Relaxed structures: Ag2CuPS4

In Ag2CuPS4, one P atom in 4 was replaced by Si, Ge or As. All runs used one cell of 32 atoms, in which the atoms and the lattice relaxed.

Ag2CuPS4 (I-4), relaxed in vdW-DF2 (VASP):
{"group": "I-4", "cell": {"a": 5.863, "c": 10.417}, "sites": [["Ag", "2a", 0, 0, 0], ["Ag", "2d", 0, 0.5, 0.75], ["Cu", "2b", 0, 0, 0.5], ["P", "2c", 0, 0.5, 0.25], ["S", "8g", 0.1899, 0.2732, 0.3679]]}

Ag2CuPS4 (I-4), relaxed in LDA (SIESTA):
{"group": "I-4", "cell": {"a": 5.509, "c": 9.964}, "sites": [["Ag", "2a", 0, 0, 0], ["Ag", "2d", 0, 0.5, 0.75], ["Cu", "2b", 0, 0, 0.5], ["P", "2c", 0, 0.5, 0.25], ["S", "8g", 0.2016, 0.2654, 0.3706]]}

Si substituting for P in Ag2CuPS4 (I-4), 1 in 4, relaxed in r2SCAN (VASP):
{"group": "I-4", "cell": {"a": 7.945, "c": 20.218}, "sites": [["Ag", "4e", 0, 0, 0.2545], ["Ag", "4f", 0, 0.5, 0.5032], ["Ag", "8g", 0.2468, 0.2514, 0.8746], ["Cu", "8g", 0.2441, 0.7489, 0.3749], ["P", "2a", 0, 0, 0], ["P", "2b", 0, 0, 0.5], ["P", "2c", 0, 0.5, 0.25], ["S", "8g", 0.0145, 0.7864, 0.4421], ["S", "8g", 0.0172, 0.2882, 0.191], ["S", "8g", 0.0195, 0.2827, 0.689], ["S", "8g", 0.0216, 0.7906, 0.9399], ["Si", "2d", 0, 0.5, 0.75]]}

Si substituting for P in Ag2CuPS4 (I-4), 1 in 4, relaxed in PBEsol (VASP):
{"group": "I-4", "cell": {"a": 7.815, "c": 20.255}, "sites": [["Ag", "4e", 0, 0, 0.2528], ["Ag", "4f", 0, 0.5, 0.5032], ["Ag", "8g", 0.2478, 0.2512, 0.8748], ["Cu", "8g", 0.2444, 0.7486, 0.3753], ["P", "2a", 0, 0, 0], ["P", "2b", 0, 0, 0.5], ["P", "2c", 0, 0.5, 0.25], ["S", "8g", 0.0135, 0.7817, 0.4417], ["S", "8g", 0.0161, 0.2837, 0.1904], ["S", "8g", 0.0183, 0.2785, 0.6887], ["S", "8g", 0.0197, 0.7861, 0.9393], ["Si", "2d", 0, 0.5, 0.75]]}

Si substituting for P in Ag2CuPS4 (I-4), 1 in 4, relaxed in vdW-DF2 (VASP):
{"group": "I-4", "cell": {"a": 8.261, "c": 21.04}, "sites": [["Ag", "4e", 0, 0, 0.2546], ["Ag", "4f", 0, 0.5, 0.5019], ["Ag", "8g", 0.2468, 0.2516, 0.8746], ["Cu", "8g", 0.2459, 0.7518, 0.374], ["P", "2a", 0, 0, 0], ["P", "2b", 0, 0, 0.5], ["P", "2c", 0, 0.5, 0.25], ["S", "8g", 0.0156, 0.7899, 0.4422], ["S", "8g", 0.0177, 0.2913, 0.1915], ["S", "8g", 0.0181, 0.2861, 0.6901], ["S", "8g", 0.0212, 0.7927, 0.9407], ["Si", "2d", 0, 0.5, 0.75]]}

Si substituting for P in Ag2CuPS4 (I-4), 1 in 4, relaxed in LDA (SIESTA):
{"group": "I-4", "cell": {"a": 7.779, "c": 20.063}, "sites": [["Ag", "4e", 0, 0, 0.2524], ["Ag", "4f", 0, 0.5, 0.5039], ["Ag", "8g", 0.2486, 0.2511, 0.8748], ["Cu", "8g", 0.2438, 0.7488, 0.3755], ["P", "2a", 0, 0, 0], ["P", "2b", 0, 0, 0.5], ["P", "2c", 0, 0.5, 0.25], ["S", "8g", 0.0128, 0.7788, 0.4415], ["S", "8g", 0.0157, 0.2813, 0.19], ["S", "8g", 0.0179, 0.2768, 0.6883], ["S", "8g", 0.0192, 0.7842, 0.9385], ["Si", "2d", 0, 0.5, 0.75]]}

Ge substituting for P in Ag2CuPS4 (I-4), 1 in 4, relaxed in r2SCAN (VASP):
{"group": "I-4", "cell": {"a": 7.968, "c": 20.28}, "sites": [["Ag", "4e", 0, 0, 0.2538], ["Ag", "4f", 0, 0.5, 0.5048], ["Ag", "8g", 0.246, 0.2479, 0.8754], ["Cu", "8g", 0.2408, 0.7479, 0.376], ["Ge", "2d", 0, 0.5, 0.75], ["P", "2a", 0, 0, 0], ["P", "2b", 0, 0, 0.5], ["P", "2c", 0, 0.5, 0.25], ["S", "8g", 0.0129, 0.7854, 0.443], ["S", "8g", 0.0181, 0.2888, 0.191], ["S", "8g", 0.0188, 0.2745, 0.686], ["S", "8g", 0.0231, 0.7916, 0.9398]]}

Ge substituting for P in Ag2CuPS4 (I-4), 1 in 4, relaxed in PBEsol (VASP):
{"group": "I-4", "cell": {"a": 7.836, "c": 20.318}, "sites": [["Ag", "4e", 0, 0, 0.2522], ["Ag", "4f", 0, 0.5, 0.5049], ["Ag", "8g", 0.2473, 0.2478, 0.8756], ["Cu", "8g", 0.2413, 0.7477, 0.3763], ["Ge", "2d", 0, 0.5, 0.75], ["P", "2a", 0, 0, 0], ["P", "2b", 0, 0, 0.5], ["P", "2c", 0, 0.5, 0.25], ["S", "8g", 0.0121, 0.7805, 0.4427], ["S", "8g", 0.0169, 0.2842, 0.1904], ["S", "8g", 0.0175, 0.2705, 0.6857], ["S", "8g", 0.0211, 0.7872, 0.9391]]}

Ge substituting for P in Ag2CuPS4 (I-4), 1 in 4, relaxed in vdW-DF2 (VASP):
{"group": "I-4", "cell": {"a": 8.291, "c": 21.135}, "sites": [["Ag", "4e", 0, 0, 0.2546], ["Ag", "4f", 0, 0.5, 0.5045], ["Ag", "8g", 0.244, 0.2475, 0.8754], ["Cu", "8g", 0.2386, 0.7511, 0.3752], ["Ge", "2d", 0, 0.5, 0.75], ["P", "2a", 0, 0, 0], ["P", "2b", 0, 0, 0.5], ["P", "2c", 0, 0.5, 0.25], ["S", "8g", 0.0123, 0.7885, 0.4435], ["S", "8g", 0.0176, 0.2755, 0.6862], ["S", "8g", 0.0189, 0.2919, 0.1916], ["S", "8g", 0.0242, 0.7943, 0.9406]]}

Ge substituting for P in Ag2CuPS4 (I-4), 1 in 4, relaxed in LDA (SIESTA):
{"group": "I-4", "cell": {"a": 7.802, "c": 20.128}, "sites": [["Ag", "4e", 0, 0, 0.2516], ["Ag", "4f", 0, 0.5, 0.5057], ["Ag", "8g", 0.2466, 0.7507, 0.1241], ["Cu", "8g", 0.2417, 0.7479, 0.3765], ["Ge", "2d", 0, 0.5, 0.75], ["P", "2a", 0, 0, 0], ["P", "2b", 0, 0, 0.5], ["P", "2c", 0, 0.5, 0.25], ["S", "8g", 0.0123, 0.7774, 0.4427], ["S", "8g", 0.0161, 0.2682, 0.685], ["S", "8g", 0.017, 0.2818, 0.19], ["S", "8g", 0.02, 0.7854, 0.9383]]}

As substituting for P in Ag2CuPS4 (I-4), 1 in 4, relaxed in r2SCAN (VASP):
{"group": "I-4", "cell": {"a": 7.996, "c": 20.158}, "sites": [["Ag", "4e", 0, 0, 0.2512], ["Ag", "4f", 0, 0.5, 0.5027], ["Ag", "8g", 0.2448, 0.753, 0.1242], ["As", "2d", 0, 0.5, 0.75], ["Cu", "8g", 0.2426, 0.7487, 0.3766], ["P", "2a", 0, 0, 0], ["P", "2b", 0, 0, 0.5], ["P", "2c", 0, 0.5, 0.25], ["S", "8g", 0.0142, 0.7871, 0.4421], ["S", "8g", 0.0183, 0.2766, 0.6858], ["S", "8g", 0.0196, 0.2894, 0.1908], ["S", "8g", 0.022, 0.7907, 0.9404]]}

As substituting for P in Ag2CuPS4 (I-4), 1 in 4, relaxed in PBEsol (VASP):
{"group": "I-4", "cell": {"a": 7.857, "c": 20.253}, "sites": [["Ag", "4e", 0, 0, 0.2511], ["Ag", "4f", 0, 0.5, 0.5029], ["Ag", "8g", 0.2457, 0.7523, 0.1243], ["As", "2d", 0, 0.5, 0.75], ["Cu", "8g", 0.2429, 0.7475, 0.3769], ["P", "2a", 0, 0, 0], ["P", "2b", 0, 0, 0.5], ["P", "2c", 0, 0.5, 0.25], ["S", "8g", 0.0129, 0.7821, 0.4419], ["S", "8g", 0.0178, 0.2714, 0.6852], ["S", "8g", 0.018, 0.2846, 0.1904], ["S", "8g", 0.0201, 0.7863, 0.9399]]}

As substituting for P in Ag2CuPS4 (I-4), 1 in 4, relaxed in vdW-DF2 (VASP):
{"group": "I-4", "cell": {"a": 8.319, "c": 21.038}, "sites": [["Ag", "4e", 0, 0, 0.2522], ["Ag", "4f", 0, 0.5, 0.5038], ["Ag", "8g", 0.2431, 0.7557, 0.1253], ["As", "2d", 0, 0.5, 0.75], ["Cu", "8g", 0.2376, 0.7522, 0.377], ["P", "2a", 0, 0, 0], ["P", "2b", 0, 0, 0.5], ["P", "2c", 0, 0.5, 0.25], ["S", "8g", 0.0117, 0.7892, 0.443], ["S", "8g", 0.0185, 0.2759, 0.6852], ["S", "8g", 0.0214, 0.2924, 0.1915], ["S", "8g", 0.0233, 0.7939, 0.9409]]}

As substituting for P in Ag2CuPS4 (I-4), 1 in 4, relaxed in LDA (SIESTA):
{"group": "I-4", "cell": {"a": 7.815, "c": 20.109}, "sites": [["Ag", "4e", 0, 0, 0.2511], ["Ag", "4f", 0, 0.5, 0.5035], ["Ag", "8g", 0.2431, 0.7511, 0.1238], ["As", "2d", 0, 0.5, 0.75], ["Cu", "8g", 0.2431, 0.7478, 0.377], ["P", "2a", 0, 0, 0], ["P", "2b", 0, 0, 0.5], ["P", "2c", 0, 0.5, 0.25], ["S", "8g", 0.0127, 0.7792, 0.4418], ["S", "8g", 0.0155, 0.2681, 0.684], ["S", "8g", 0.0186, 0.282, 0.1902], ["S", "8g", 0.0195, 0.7842, 0.9393]]}
